Relaxed structures from a DFT study of P on O's site in Al2O3 (R-3c)

They can include metastable forms and reference structures, such as a clean host or a free molecule. Learned potentials proposed many of the starting structures, and made any amorphous part.

A periodic cell (Al32O47P, charge +6, atomic moments summing to 0.6 μB), relaxed in r2SCAN:
80
Lattice="-4.7595 -8.2436 0 -9.5189 0 0 -4.7595 -2.7479 -8.6638" pbc="T T T"
Al -11.767 -4.098 -8.451
Al -9.538 -10.85 -8.448
Al -14.256 -8.234 -8.439
Al -9.491 -8.126 -8.419
Al -7.19 -4.09 -8.412
O -13.362 -9.611 -7.608
O -8.575 -9.535 -7.642
O -15.916 -8.269 -7.648
O -11.15 -8.331 -7.649
O -13.536 -6.66 -7.617
O -8.778 -6.709 -7.558
O -10.977 -5.456 -7.552
O -6.171 -5.437 -7.624
O -8.786 -4.209 -7.556
O -11.181 -2.598 -7.589
O -6.409 -2.607 -7.648
O -13.612 -3.756 -7.152
Al -11.869 -6.872 -6.759
Al -7.141 -6.796 -6.745
Al -9.52 -2.74 -6.734
Al -16.551 -9.441 -6.42
Al -11.936 -9.63 -6.349
Al -14.283 -5.627 -6.259
Al -9.518 -5.501 -6.143
P -4.67 -2.969 -5.821
O -10.155 -9.885 -5.535
O -15.036 -9.743 -5.462
O -12.608 -8.144 -5.479
O -7.876 -8.18 -5.444
O -15.225 -6.901 -5.449
O -10.437 -6.922 -5.411
O -12.642 -5.579 -5.429
O -7.85 -5.603 -5.391
O -5.543 -4.129 -5.367
O -10.287 -4.008 -5.394
O -8.04 -2.747 -5.426
Al -14.268 -8.268 -4.706
Al -9.478 -8.284 -4.554
Al -7.2 -4.112 -4.484
Al -11.822 -4.273 -4.45
Al -11.872 -6.946 -4.119
Al -7.142 -6.862 -4.097
Al -9.544 -2.758 -4.119
O -10.985 -8.306 -3.257
O -6.221 -8.262 -3.303
O -13.539 -7.006 -3.315
O -8.787 -7.009 -3.261
O -3.824 -4.134 -3.26
O -11.199 -2.856 -3.264
O -8.804 -1.279 -3.3
O -11.178 -5.448 -3.233
O -6.41 -5.403 -3.203
O -8.621 -4.106 -3.229
O -6.453 -2.873 -3.181
O -4.041 -1.287 -3.25
Al -4.773 -2.771 -2.574
Al -4.736 -5.559 -2.472
Al -7.206 -1.386 -2.462
Al -2.396 -1.331 -2.487
Al -9.513 -5.522 -2.441
Al -14.288 -8.258 -2.209
Al -9.5 -8.191 -1.938
Al -11.882 -4.162 -1.914
Al -7.198 -4.121 -1.892
O -5.436 -4.1 -1.168
O -3.201 -2.638 -1.174
O -5.62 -1.439 -1.156
O -7.839 -8.378 -1.114
O -5.446 -6.861 -1.05
O -10.237 -6.766 -1.098
O -12.861 -5.483 -1.116
O -8.083 -5.474 -1.084
O -10.266 -4.265 -1.128
O -12.749 -8.329 -0.975
O -7.89 -2.56 -1.005
O -10.291 -1.254 -0.947
Al -11.854 -6.784 -0.313
Al -7.207 -6.839 -0.29
Al -9.573 -2.86 -0.343
Al -4.74 -2.715 -0.031

A periodic cell (Al32O47P, charge +3), relaxed in r2SCAN:
80
Lattice="-4.7595 -8.2436 0 -9.5189 0 0 -4.7595 -2.7479 -8.6638" pbc="T T T"
Al -14.251 -8.247 -8.424
Al -9.514 -8.14 -8.417
Al -11.83 -4.183 -8.407
Al -7.201 -4.146 -8.4
Al -4.711 -2.732 -8.136
O -8.522 -9.476 -7.696
O -13.5 -4.342 -7.687
O -13.372 -9.627 -7.576
O -11.151 -8.375 -7.585
O -15.895 -8.294 -7.613
O -13.531 -6.789 -7.583
O -8.77 -6.719 -7.57
O -10.957 -5.529 -7.565
O -6.204 -5.48 -7.597
O -8.82 -4.228 -7.562
O -6.459 -2.642 -7.644
O -11.227 -2.635 -7.539
Al -11.885 -6.897 -6.736
Al -7.129 -6.82 -6.745
Al -9.534 -2.752 -6.729
Al -16.585 -9.48 -6.392
Al -11.918 -9.639 -6.295
Al -14.261 -5.541 -6.313
Al -9.526 -5.502 -6.225
P -4.561 -2.747 -5.774
O -15.041 -9.738 -5.431
O -7.884 -8.175 -5.421
O -12.616 -8.142 -5.422
O -15.208 -6.867 -5.431
O -10.446 -6.887 -5.394
O -12.638 -5.578 -5.417
O -7.861 -5.614 -5.401
O -5.488 -4.078 -5.364
O -10.287 -4.008 -5.398
O -8.061 -2.757 -5.415
O -10.297 -9.719 -5.315
Al -14.281 -8.247 -4.651
Al -9.501 -8.205 -4.519
Al -11.84 -4.242 -4.459
Al -7.181 -4.129 -4.538
Al -11.892 -6.914 -4.084
Al -7.13 -6.867 -4.088
Al -9.529 -2.754 -4.095
Al -4.732 -2.76 -3.512
O -6.215 -8.251 -3.265
O -13.55 -6.993 -3.265
O -8.602 -4.128 -3.251
O -11.206 -2.846 -3.26
O -8.792 -1.269 -3.267
O -10.993 -8.262 -3.196
O -8.782 -6.985 -3.244
O -11.156 -5.428 -3.224
O -6.394 -5.403 -3.211
O -3.79 -4.182 -3.186
O -6.439 -2.881 -3.2
O -4.012 -1.216 -3.177
Al -9.502 -5.505 -2.414
Al -4.74 -5.544 -2.384
Al -7.174 -1.394 -2.388
Al -2.36 -1.337 -2.374
Al -14.281 -8.253 -2.096
Al -9.522 -8.222 -1.884
Al -7.148 -4.152 -1.903
Al -11.868 -4.126 -1.877
O -7.87 -8.364 -1.078
O -10.239 -6.758 -1.07
O -12.82 -5.475 -1.112
O -8.058 -5.507 -1.082
O -10.227 -4.237 -1.102
O -5.472 -4.236 -1.086
O -7.847 -2.649 -1.106
O -3.104 -2.626 -1.084
O -5.692 -1.374 -1.066
O -12.746 -8.333 -0.984
O -5.444 -6.87 -0.996
O -10.369 -1.303 -1.015
Al -11.87 -6.8 -0.302
Al -9.482 -2.81 -0.27
Al -7.187 -6.87 -0.249
Al -4.752 -2.741 -0.195

A periodic cell (Al32O47P, charge +1), relaxed in r2SCAN:
80
Lattice="-4.7595 -8.2436 0 -9.5189 0 0 -4.7595 -2.7479 -8.6638" pbc="T T T"
Al -9.598 -8.194 -8.474
Al -11.953 -4.214 -8.464
Al -7.174 -4.119 -8.467
Al -14.295 -8.256 -8.407
O -8.752 -9.584 -7.808
O -13.615 -4.287 -7.655
O -13.397 -9.641 -7.576
O -11.217 -8.356 -7.596
O -15.961 -8.322 -7.552
O -13.574 -6.78 -7.563
O -8.821 -6.732 -7.603
O -11 -5.516 -7.568
O -6.243 -5.472 -7.604
O -8.809 -4.234 -7.598
O -6.482 -2.631 -7.629
O -11.286 -2.827 -7.394
Al -4.844 -2.679 -6.907
Al -7.196 -6.734 -6.773
Al -11.915 -6.887 -6.725
Al -9.452 -2.794 -6.675
Al -11.907 -9.613 -6.264
Al -14.263 -5.491 -6.259
Al -9.525 -5.518 -6.255
Al -16.28 -9.065 -5.954
P -12.37 -2.76 -5.941
O -14.761 -9.676 -5.372
O -10.237 -9.75 -5.437
O -12.576 -8.147 -5.384
O -7.933 -7.944 -5.387
O -15.204 -6.916 -5.424
O -10.43 -6.88 -5.4
O -12.619 -5.676 -5.387
O -7.854 -5.563 -5.432
O -5.479 -4.015 -5.413
O -8.001 -2.755 -5.403
O -10.106 -4.06 -5.34
Al -9.532 -8.269 -4.569
Al -7.138 -4.127 -4.578
Al -14.17 -8.194 -4.49
Al -11.76 -4.281 -4.472
Al -11.864 -6.915 -4.08
Al -7.164 -6.83 -4.057
Al -4.87 -2.793 -4.071
Al -9.46 -2.746 -4.038
O -3.996 -1.33 -3.36
O -6.229 -8.265 -3.302
O -6.406 -5.371 -3.265
O -3.822 -4.111 -3.291
O -10.953 -8.274 -3.231
O -13.523 -6.983 -3.229
O -8.809 -6.988 -3.198
O -11.155 -5.444 -3.203
O -8.585 -4.139 -3.216
O -11.116 -2.891 -3.211
O -6.445 -2.861 -3.229
O -8.77 -1.252 -3.197
Al -9.518 -5.499 -2.369
Al -4.758 -5.49 -2.428
Al -7.141 -1.375 -2.385
Al -2.386 -1.389 -2.437
Al -14.289 -8.245 -1.89
Al -9.557 -8.22 -1.89
Al -11.909 -4.104 -1.9
Al -7.161 -4.137 -1.924
O -5.563 -6.745 -1.167
O -12.625 -8.374 -1.061
O -7.902 -8.37 -1.118
O -12.852 -5.451 -1.121
O -8.096 -5.508 -1.076
O -10.271 -4.256 -1.061
O -5.513 -4.215 -1.1
O -7.89 -2.666 -1.087
O -3.135 -2.63 -1.099
O -10.47 -1.372 -1.098
O -5.697 -1.376 -1.072
O -10.315 -6.79 -0.991
Al -7.175 -6.879 -0.267
Al -9.556 -2.766 -0.254
Al -12.025 -6.83 -0.212
Al -4.778 -2.739 -0.241

A periodic cell (Al32O47P, charge +5), relaxed in r2SCAN:
80
Lattice="-4.7595 -8.2436 0 -9.5189 0 0 -4.7595 -2.7479 -8.6638" pbc="T T T"
Al -14.26 -8.238 -8.429
Al -9.487 -8.187 -8.403
Al -11.871 -4.177 -8.392
Al -7.201 -4.11 -8.409
Al -4.759 -2.742 -8.364
O -13.363 -9.63 -7.605
O -8.588 -9.619 -7.621
O -11.143 -8.357 -7.624
O -15.931 -8.311 -7.636
O -13.532 -6.742 -7.603
O -6.217 -5.463 -7.631
O -13.535 -4.198 -7.601
O -11.196 -2.644 -7.59
O -6.413 -2.632 -7.649
O -8.78 -6.751 -7.543
O -10.97 -5.504 -7.54
O -8.796 -4.231 -7.542
Al -11.883 -6.898 -6.744
Al -7.12 -6.815 -6.749
Al -9.534 -2.749 -6.738
Al -16.589 -9.492 -6.408
Al -11.935 -9.645 -6.34
Al -14.243 -5.522 -6.333
Al -9.52 -5.505 -6.134
O -15.045 -9.743 -5.463
O -12.604 -8.147 -5.459
O -15.2 -6.846 -5.466
O -10.25 -9.764 -5.412
O -7.879 -8.183 -5.434
O -10.441 -6.903 -5.385
O -12.637 -5.568 -5.418
O -7.845 -5.603 -5.393
O -10.286 -4.007 -5.389
O -5.494 -3.989 -5.441
O -8.048 -2.753 -5.425
P -4.58 -2.756 -5.419
Al -14.278 -8.244 -4.718
Al -9.482 -8.227 -4.519
Al -7.177 -4.105 -4.512
Al -11.829 -4.255 -4.445
Al -11.88 -6.931 -4.104
Al -7.124 -6.849 -4.109
Al -9.535 -2.754 -4.114
O -6.211 -8.241 -3.312
O -13.54 -6.994 -3.309
O -11.195 -2.858 -3.26
O -8.797 -1.271 -3.309
O -10.976 -8.283 -3.222
O -8.772 -7.003 -3.248
O -11.172 -5.433 -3.215
O -6.384 -5.388 -3.229
O -8.604 -4.116 -3.247
O -3.831 -4.125 -3.235
O -6.413 -2.869 -3.201
O -4.017 -1.303 -3.249
Al -4.726 -5.557 -2.451
Al -4.76 -2.759 -2.485
Al -2.351 -1.325 -2.459
Al -9.5 -5.509 -2.423
Al -7.202 -1.391 -2.441
Al -14.277 -8.251 -2.188
Al -9.506 -8.196 -1.913
Al -11.854 -4.163 -1.882
Al -7.19 -4.137 -1.912
O -5.434 -4.129 -1.16
O -3.218 -2.659 -1.159
O -5.6 -1.471 -1.154
O -7.856 -8.385 -1.108
O -10.233 -6.763 -1.087
O -12.844 -5.499 -1.095
O -8.061 -5.5 -1.094
O -10.233 -4.238 -1.101
O -7.856 -2.615 -1.079
O -12.735 -8.343 -1.031
O -5.434 -6.874 -1.028
O -10.36 -1.285 -1.032
Al -7.189 -6.863 -0.275
Al -11.855 -6.835 -0.306
Al -9.506 -2.804 -0.275
Al -4.757 -2.747 0.001

A periodic cell (Al32O47P, charge +4, atomic moments summing to 0.6 μB), relaxed in r2SCAN:
80
Lattice="-4.7595 -8.2436 0 -9.5189 0 0 -4.7595 -2.7479 -8.6638" pbc="T T T"
Al -14.261 -8.236 -8.435
Al -9.494 -8.164 -8.431
Al -11.862 -4.179 -8.425
Al -7.203 -4.108 -8.416
Al -4.748 -2.733 -8.273
O -8.559 -9.553 -7.677
O -13.531 -4.267 -7.668
O -6.433 -2.625 -7.653
O -13.365 -9.619 -7.599
O -15.92 -8.304 -7.635
O -11.147 -8.343 -7.635
O -13.539 -6.756 -7.605
O -8.784 -6.735 -7.561
O -10.97 -5.502 -7.557
O -6.231 -5.472 -7.644
O -8.805 -4.221 -7.555
O -11.209 -2.644 -7.592
Al -7.13 -6.82 -6.753
Al -11.892 -6.889 -6.747
Al -9.536 -2.737 -6.74
Al -16.605 -9.493 -6.403
Al -11.91 -9.638 -6.317
Al -14.263 -5.519 -6.331
Al -9.527 -5.493 -6.143
P -4.574 -2.746 -5.621
O -15.052 -9.735 -5.462
O -12.61 -8.139 -5.456
O -15.21 -6.851 -5.465
O -10.273 -9.723 -5.379
O -7.886 -8.171 -5.436
O -10.444 -6.893 -5.394
O -12.643 -5.568 -5.431
O -7.848 -5.591 -5.4
O -10.305 -3.993 -5.398
O -5.48 -4.046 -5.421
O -8.057 -2.746 -5.429
Al -14.284 -8.239 -4.705
Al -9.501 -8.247 -4.526
Al -11.887 -4.205 -4.468
Al -7.135 -4.085 -4.536
Al -11.882 -6.903 -4.11
Al -7.137 -6.843 -4.112
Al -9.537 -2.756 -4.118
O -6.215 -8.227 -3.301
O -13.543 -6.991 -3.303
O -8.783 -6.984 -3.258
O -8.603 -4.114 -3.262
O -11.202 -2.835 -3.263
O -8.812 -1.261 -3.304
O -10.995 -8.257 -3.21
O -11.172 -5.409 -3.236
O -6.392 -5.39 -3.221
O -3.823 -4.131 -3.211
O -6.425 -2.86 -3.205
O -4.021 -1.248 -3.208
Al -4.76 -2.744 -2.565
Al -4.728 -5.55 -2.455
Al -7.209 -1.381 -2.451
Al -9.508 -5.496 -2.435
Al -2.353 -1.308 -2.445
Al -14.283 -8.24 -2.154
Al -9.506 -8.183 -1.922
Al -11.856 -4.152 -1.907
Al -7.192 -4.136 -1.932
O -5.441 -4.127 -1.166
O -3.217 -2.645 -1.167
O -5.617 -1.452 -1.155
O -7.861 -8.364 -1.097
O -10.24 -6.752 -1.09
O -12.839 -5.483 -1.114
O -8.065 -5.492 -1.1
O -10.236 -4.23 -1.113
O -7.859 -2.621 -1.107
O -12.736 -8.338 -1.024
O -5.442 -6.857 -1.024
O -10.378 -1.285 -1.037
Al -11.863 -6.812 -0.307
Al -7.194 -6.848 -0.268
Al -9.503 -2.8 -0.28
Al -4.758 -2.735 -0.034

A periodic cell (Al32O47P, charge +6, atomic moments summing to 0.7 μB), relaxed in r2SCAN:
80
Lattice="-4.7595 -8.2436 0 -9.5189 0 0 -4.7595 -2.7479 -8.6638" pbc="T T T"
Al -14.138 -2.752 -8.508
Al -14.233 -8.236 -8.416
Al -9.459 -8.184 -8.384
Al -11.799 -4.186 -8.371
Al -7.156 -4.184 -8.412
O -13.282 -9.656 -7.597
O -8.578 -9.634 -7.583
O -11.135 -8.383 -7.614
O -15.899 -8.32 -7.627
O -13.499 -6.741 -7.582
O -6.169 -5.488 -7.614
O -11.158 -2.64 -7.584
O -8.747 -6.755 -7.538
O -10.919 -5.513 -7.53
O -8.737 -4.241 -7.535
O -13.488 -4.15 -7.531
O -6.11 -2.748 -7.364
Al -11.844 -6.873 -6.722
Al -7.103 -6.826 -6.726
Al -9.498 -2.779 -6.726
Al -16.546 -9.488 -6.399
Al -12.008 -9.541 -6.251
Al -14.215 -5.571 -6.274
Al -9.492 -5.527 -6.123
P -5.054 -2.794 -6.085
O -15.005 -9.75 -5.465
O -10.324 -9.759 -5.391
O -7.86 -8.211 -5.422
O -12.626 -8.096 -5.43
O -15.196 -6.87 -5.445
O -10.418 -6.928 -5.375
O -12.598 -5.573 -5.404
O -7.829 -5.619 -5.372
O -5.49 -4.084 -5.379
O -10.258 -4.018 -5.382
O -8.018 -2.754 -5.417
Al -14.286 -8.248 -4.7
Al -9.463 -8.282 -4.504
Al -7.162 -4.127 -4.475
Al -11.796 -4.278 -4.423
Al -11.849 -6.935 -4.075
Al -7.12 -6.857 -4.087
Al -9.51 -2.762 -4.104
O -6.199 -8.254 -3.296
O -13.528 -6.98 -3.291
O -11.166 -2.859 -3.259
O -8.773 -1.271 -3.3
O -10.955 -8.287 -3.202
O -8.743 -7.012 -3.218
O -11.144 -5.445 -3.192
O -6.371 -5.406 -3.191
O -8.586 -4.114 -3.23
O -3.775 -4.127 -3.223
O -6.416 -2.876 -3.174
O -3.983 -1.268 -3.192
Al -4.74 -2.76 -2.584
Al -4.696 -5.53 -2.453
Al -9.474 -5.512 -2.417
Al -7.173 -1.385 -2.426
Al -2.322 -1.345 -2.446
Al -14.26 -8.247 -2.227
Al -9.45 -8.21 -1.89
Al -11.836 -4.173 -1.868
Al -7.163 -4.112 -1.897
O -5.402 -4.148 -1.15
O -10.171 -6.771 -1.061
O -12.824 -5.519 -1.07
O -8.05 -5.459 -1.081
O -10.216 -4.248 -1.087
O -3.153 -2.648 -1.14
O -5.572 -1.467 -1.128
O -7.76 -8.371 -1.008
O -12.698 -8.325 -1.035
O -5.42 -6.924 -0.968
O -7.835 -2.596 -1.034
O -10.298 -1.277 -0.982
Al -11.788 -6.828 -0.307
Al -7.174 -6.775 -0.306
Al -9.482 -2.837 -0.255
Al -4.714 -2.755 -0.021

A periodic cell (Al76O113P, charge -1), relaxed in r2SCAN:
190
Lattice="7.1392 9.6176 4.3319 11.8987 -1.3739 -4.3319 -4.7595 10.9915 -4.3319" pbc="T T T"
O 7.814 8.101 -7.656
O 8.05 11.069 -7.712
O 5.456 9.737 -7.611
Al 7.096 9.684 -6.829
Al 4.719 11 -6.26
Al 9.682 11.226 -6.339
Al 7.142 6.904 -6.24
O 11.305 10.937 -5.461
O 8.794 12.598 -5.451
O 8.79 4.178 -5.402
O 6.214 5.489 -5.416
O 10.991 5.477 -5.419
O 8.792 6.637 -5.378
O 4.003 6.738 -5.409
O 6.307 8.295 -5.401
O 11.306 8.302 -5.369
O 1.641 8.351 -5.418
O 3.81 9.614 -5.417
P 8.725 9.615 -5.413
O 1.64 10.885 -5.416
O 6.306 10.935 -5.43
O 4.005 12.488 -5.423
O 6.216 13.734 -5.413
O 10.994 13.766 -5.415
O 8.792 15.054 -5.428
Al 7.127 4.111 -4.577
Al 11.916 4.129 -4.576
Al 4.721 8.224 -4.572
Al -0.008 8.254 -4.575
Al 7.144 12.324 -4.589
Al 2.376 12.367 -4.569
Al 11.933 12.392 -4.567
Al 9.522 16.501 -4.568
Al 9.683 8.01 -4.492
Al 11.881 1.411 -4.13
Al 9.5 5.406 -4.082
Al 4.761 5.492 -4.097
Al -2.387 9.649 -4.061
Al 2.378 9.622 -4.097
Al 11.918 9.623 -4.087
Al 4.766 13.732 -4.091
Al 9.513 13.749 -4.099
Al 11.895 17.852 -4.098
Al 7.096 9.548 -4
O -1.555 11.163 -3.364
O 10.227 1.273 -3.281
O 12.628 2.89 -3.271
O 5.677 4.113 -3.257
O 3.108 5.384 -3.259
O 12.636 5.391 -3.252
O 0.733 6.98 -3.25
O 3.292 8.24 -3.254
O 0.741 9.501 -3.257
O 3.112 11.104 -3.253
O 0.942 12.378 -3.264
O 10.438 12.352 -3.269
O 7.867 13.64 -3.256
O -1.625 13.73 -3.291
O 10.244 15.224 -3.252
O 12.802 16.473 -3.262
O 8.045 -0.002 -3.25
O 7.862 2.845 -3.246
O 10.445 4.096 -3.242
O 7.86 5.347 -3.229
O 10.272 6.881 -3.207
O 5.47 6.959 -3.221
O 12.843 8.239 -3.233
O -1.459 8.259 -3.231
O 5.457 9.493 -3.218
O 7.813 11.133 -3.173
O 12.642 11.11 -3.244
O 5.664 12.376 -3.234
O 3.116 13.633 -3.247
O 12.632 13.628 -3.249
O 5.489 15.222 -3.243
O 15.01 15.214 -3.24
O 8.06 16.491 -3.242
O 10.245 17.749 -3.25
O 8.049 8.164 -3.118
O 10.343 9.448 -3.134
Al 4.754 2.748 -2.422
Al 9.517 2.732 -2.4
Al 14.268 2.839 -2.415
Al 7.122 6.827 -2.369
Al -2.383 6.86 -2.398
Al 2.39 6.865 -2.412
Al 11.923 6.861 -2.38
Al 0.02 10.991 -2.412
Al 4.755 10.999 -2.398
Al 9.511 10.962 -2.438
Al 14.281 10.992 -2.404
Al 2.388 15.113 -2.4
Al 7.14 15.11 -2.41
Al 11.9 15.115 -2.406
Al 9.507 19.231 -2.405
Al 4.751 0.006 -1.925
Al 2.391 4.132 -1.946
Al 7.145 4.106 -1.925
Al 11.889 4.118 -1.92
Al 0.034 8.224 -1.935
Al 4.76 8.242 -1.915
Al 9.498 8.232 -1.879
Al 14.28 8.248 -1.927
Al 16.66 12.349 -1.932
Al 2.386 12.375 -1.926
Al 7.138 12.369 -1.922
Al 11.891 12.355 -1.927
Al 0.018 16.499 -1.925
Al 4.763 16.491 -1.916
Al 9.51 16.483 -1.928
O 4.028 1.517 -1.114
O 6.219 2.749 -1.088
O 1.464 2.774 -1.134
O -0.724 4.021 -1.097
O 4.044 4.03 -1.102
O 8.794 4.005 -1.078
O 1.662 5.611 -1.092
O 6.416 5.591 -1.072
O 11.18 5.593 -1.065
O 15.928 5.613 -1.086
O 3.844 6.869 -1.083
O 13.362 6.876 -1.075
O 1.679 8.121 -1.088
O 11.167 8.104 -1.053
O 15.92 8.133 -1.088
O 4.028 9.729 -1.076
O 8.785 9.73 -1.065
O 13.544 9.727 -1.081
O 1.499 10.995 -1.084
O 6.205 10.994 -1.067
O 10.975 10.995 -1.074
O 15.728 10.983 -1.091
O 13.544 12.248 -1.083
O 4.031 12.258 -1.08
O 8.794 12.259 -1.081
O 11.167 13.844 -1.094
O 1.68 13.87 -1.079
O 6.41 13.854 -1.082
O 3.85 15.117 -1.076
O 8.592 15.113 -1.087
O 1.661 16.379 -1.083
O 6.412 16.378 -1.075
O 4.038 17.97 -1.085
O 6.217 19.232 -1.093
O 8.603 6.842 -1.033
O 6.394 8.119 -1.049
Al 2.36 1.386 -0.288
Al 16.653 9.619 -0.253
Al 9.517 13.738 -0.254
Al 4.765 5.502 -0.241
Al 9.527 5.48 -0.222
Al 2.385 9.618 -0.24
Al 7.132 9.615 -0.237
Al 11.891 9.613 -0.242
Al 4.762 13.741 -0.242
Al 2.382 17.862 -0.244
Al 4.783 2.764 0.214
Al 2.387 6.885 0.231
Al 4.76 10.993 0.241
Al 9.517 10.996 0.227
Al 14.271 10.986 0.239
Al 2.394 15.12 0.247
Al 7.137 15.118 0.235
Al 7.151 6.866 0.26
Al 11.894 6.868 0.255
O 5.498 4.241 1.08
O 3.314 5.527 1.075
O 8.064 5.488 1.099
O 5.496 6.758 1.09
O 10.251 6.751 1.098
O 3.118 8.357 1.081
O 7.868 8.356 1.09
O 12.625 8.356 1.087
O 5.679 9.62 1.083
O 10.437 9.618 1.082
O 3.115 10.884 1.088
O 7.867 10.881 1.075
O 12.625 10.878 1.078
O 5.49 12.483 1.077
O 10.249 12.484 1.068
O 3.306 13.737 1.083
O 8.06 13.75 1.067
O 5.489 15.004 1.083
Al 4.761 8.248 1.924
Al 9.518 8.24 1.938
Al 7.149 12.37 1.904
Al 7.133 9.622 2.401
O 6.205 8.245 3.233
O 8.786 9.506 3.23
O 6.391 11.115 3.213

A periodic cell (Al76O113P, charge +1), relaxed in r2SCAN:
190
Lattice="7.1392 9.6176 4.3319 11.8987 -1.3739 -4.3319 -4.7595 10.9915 -4.3319" pbc="T T T"
O 8.044 11.097 -7.682
O 5.412 9.753 -7.62
O 8.124 8.449 -7.143
Al 6.945 9.918 -6.801
Al 9.687 11.206 -6.39
Al 4.64 11.033 -6.251
Al 7.13 6.89 -6.169
P 8.756 9.377 -5.683
O 8.8 12.514 -5.451
O 8.781 4.198 -5.411
O 6.212 5.489 -5.41
O 10.988 5.487 -5.412
O 4.016 6.742 -5.424
O 1.645 8.35 -5.423
O 6.299 8.318 -5.376
O 11.299 8.295 -5.36
O 3.803 9.62 -5.416
O 1.638 10.888 -5.413
O 6.288 10.942 -5.442
O 11.245 10.913 -5.445
O 3.997 12.503 -5.409
O 6.217 13.732 -5.412
O 10.981 13.743 -5.426
O 8.794 15.018 -5.42
O 8.8 6.652 -5.343
Al 7.123 4.104 -4.566
Al 11.919 4.138 -4.577
Al 0.01 8.243 -4.574
Al 4.694 8.224 -4.558
Al 7.14 12.343 -4.59
Al 2.366 12.373 -4.561
Al 11.928 12.383 -4.57
Al 9.525 16.49 -4.569
Al 9.727 7.985 -4.402
Al 11.874 1.439 -4.146
Al 9.498 5.392 -4.069
Al 4.753 5.487 -4.089
Al 7.075 9.486 -4.054
Al 2.375 9.628 -4.095
Al 11.934 9.62 -4.092
Al -2.298 9.676 -4.097
Al 4.768 13.735 -4.083
Al 9.527 13.737 -4.1
Al 11.886 17.863 -4.102
O -1.524 11.189 -3.373
O 10.224 1.271 -3.272
O 12.627 2.888 -3.267
O 5.677 4.115 -3.258
O 3.102 5.387 -3.265
O 0.732 6.982 -3.251
O 3.289 8.242 -3.254
O 0.743 9.505 -3.255
O 7.882 11.033 -3.33
O 3.113 11.108 -3.25
O 10.446 12.35 -3.269
O 0.942 12.389 -3.257
O 7.874 13.605 -3.261
O 12.641 13.643 -3.251
O -1.631 13.729 -3.314
O 10.265 15.225 -3.262
O 8.027 0.005 -3.249
O 7.863 2.848 -3.246
O 10.449 4.093 -3.239
O 7.859 5.349 -3.224
O 12.639 5.386 -3.243
O 10.278 6.855 -3.159
O 5.472 6.961 -3.224
O 8.07 8.17 -3.157
O 12.837 8.241 -3.227
O -1.452 8.275 -3.225
O 5.46 9.492 -3.226
O 10.277 9.45 -3.238
O 12.637 11.11 -3.25
O 5.691 12.354 -3.246
O 3.123 13.633 -3.238
O 5.487 15.22 -3.233
O 15.011 15.314 -3.244
O 8.066 16.478 -3.242
O 12.893 16.541 -3.25
O 10.249 17.745 -3.25
Al 9.514 2.743 -2.397
Al 4.751 2.753 -2.432
Al 14.264 2.827 -2.424
Al 7.122 6.829 -2.37
Al -2.368 6.877 -2.391
Al 2.39 6.866 -2.41
Al 11.938 6.852 -2.363
Al 0.05 10.996 -2.412
Al 4.757 10.991 -2.4
Al 9.52 10.962 -2.432
Al 14.28 10.992 -2.405
Al 2.381 15.102 -2.406
Al 7.141 15.1 -2.409
Al 11.91 15.122 -2.403
Al 9.495 19.223 -2.407
Al 2.386 4.14 -1.956
Al 4.759 0.013 -1.934
Al 7.143 4.108 -1.919
Al 11.889 4.119 -1.916
Al 0.042 8.224 -1.931
Al 4.762 8.24 -1.911
Al 14.281 8.249 -1.926
Al 2.398 12.375 -1.921
Al 7.133 12.362 -1.936
Al 11.89 12.359 -1.927
Al 16.657 12.362 -1.934
Al -0.009 16.483 -1.947
Al 4.761 16.497 -1.898
Al 9.511 16.478 -1.93
Al 9.493 8.22 -1.846
O 4.03 1.519 -1.126
O 1.456 2.778 -1.138
O 6.218 2.75 -1.088
O -0.727 4.031 -1.099
O 4.038 4.031 -1.112
O 8.794 4.009 -1.07
O 1.66 5.614 -1.094
O 6.416 5.595 -1.067
O 15.95 5.609 -1.076
O 3.845 6.87 -1.082
O 13.367 6.872 -1.069
O 1.68 8.125 -1.085
O 6.404 8.12 -1.057
O 11.164 8.115 -1.06
O 15.933 8.128 -1.094
O 4.036 9.73 -1.074
O 8.784 9.725 -1.077
O 13.547 9.727 -1.083
O 1.491 11 -1.083
O 6.227 10.985 -1.09
O 10.971 10.977 -1.098
O 15.725 10.993 -1.094
O 8.784 12.239 -1.116
O 4.043 12.259 -1.082
O 13.539 12.25 -1.086
O 11.167 13.846 -1.096
O 1.674 13.858 -1.077
O 6.409 13.852 -1.09
O 3.838 15.133 -1.055
O 8.592 15.107 -1.097
O 1.628 16.34 -1.093
O 6.408 16.382 -1.07
O 6.22 19.231 -1.096
O 11.185 5.591 -1.044
O 8.597 6.844 -1.027
O 4.006 18.012 -1.008
Al 2.371 1.413 -0.318
Al 4.762 5.5 -0.252
Al 16.639 9.635 -0.267
Al 9.512 13.732 -0.266
Al 2.325 17.773 -0.316
Al 9.525 5.478 -0.211
Al 2.391 9.618 -0.238
Al 7.133 9.613 -0.237
Al 11.897 9.613 -0.245
Al 4.766 13.743 -0.243
Al 4.786 2.77 0.201
Al 2.385 6.885 0.23
Al 4.761 10.994 0.241
Al 9.517 10.993 0.223
Al 14.262 10.994 0.236
Al 7.137 15.118 0.234
Al 7.145 6.865 0.262
Al 11.893 6.86 0.266
Al 2.398 15.111 0.256
O 5.494 4.241 1.073
O 3.312 5.525 1.077
O 8.062 5.501 1.127
O 5.499 6.764 1.103
O 10.24 6.755 1.119
O 3.114 8.357 1.084
O 7.868 8.355 1.102
O 12.618 8.352 1.086
O 5.685 9.618 1.092
O 10.433 9.622 1.083
O 3.115 10.885 1.086
O 7.87 10.879 1.076
O 12.618 10.88 1.07
O 5.489 12.485 1.074
O 10.243 12.483 1.052
O 3.305 13.747 1.089
O 8.058 13.746 1.055
O 5.485 15.013 1.082
Al 4.754 8.249 1.917
Al 9.517 8.256 1.927
Al 7.145 12.375 1.895
Al 7.138 9.632 2.404
O 6.394 11.119 3.224
O 6.259 8.255 3.298
O 8.783 9.511 3.264
